Crystal record: NaLiCuW2O8 (P1)

NaLiCuW2O8 was built from Li2CuW2O8 (P-1) by replacing 50% of the Li by Na in an ordered pattern.

Method
The geometry is from PBE (VASP, 520 eV cutoff). Values from local-orbital LDA+U (SIESTA; U = 5.5 eV on Cu 3d) and the machine-learned potential SevenNet-0 follow a separate relaxation.

Computing times, on virtual CPUs of a shared server
Method | k-points | One run
PBE (VASP) | 5×5×5 | not given
LDA+U (SIESTA) | 5×5×5 | 2 min on 4 CPUs
r2SCAN (VASP) | 5×5×5 | not given
SevenNet-0 | n/a | under 1 s on 1 CPU
One run is the wall time to compute the 13-atom cell from scratch, at fixed geometry with those k-points, plus any analysis of its bands, orbitals and charges, which differs between methods.

Spin-orbit coupling is left out of the properties listed below, though the crystal holds W. The spins were started parallel, and another order may lie lower.

Structure
The crystal is triclinic, P1 (No. 1), with a = 5.222 Å, b = 5.583 Å, c = 6.119 Å, α = 71.2°, β = 83.2°, γ = 67.8°. Its sites are Na (0.935, 0.602, 0.226); Li (0.070, 0.411, 0.789); O (0.721, 0.720, 0.885), (0.127, 0.782, 0.632), (0.282, 0.272, 0.100), (0.633, 0.818, 0.439), (0.753, 0.238, 0.819), (0.862, 0.205, 0.360), (0.284, 0.751, 0.177), (0.342, 0.206, 0.583); Cu (0.507, 0.492, 0.994); W (0.272, 0.965, 0.346), (0.713, 0.037, 0.652).

Properties
Band gap (eV): PBE gives 0.56, LDA+U gives 1.45
Formation energy (eV/atom): PBE gives −1.906
Spin moment per atom (μB): PBE gives 0.08, LDA+U gives 0.08
Volume per atom (Å³): PBE gives 12.03, LDA+U gives 10.75, SevenNet-0 gives 12.06

In PBE the valence edge is mainly O p and Cu d; the conduction edge is mainly Cu d and O p. In Quantum ESPRESSO, PBE gives a band gap of 0.47 eV.

Stability
At 0 K, SevenNet-0 finds no imaginary vibration in a supercell of 26 atoms.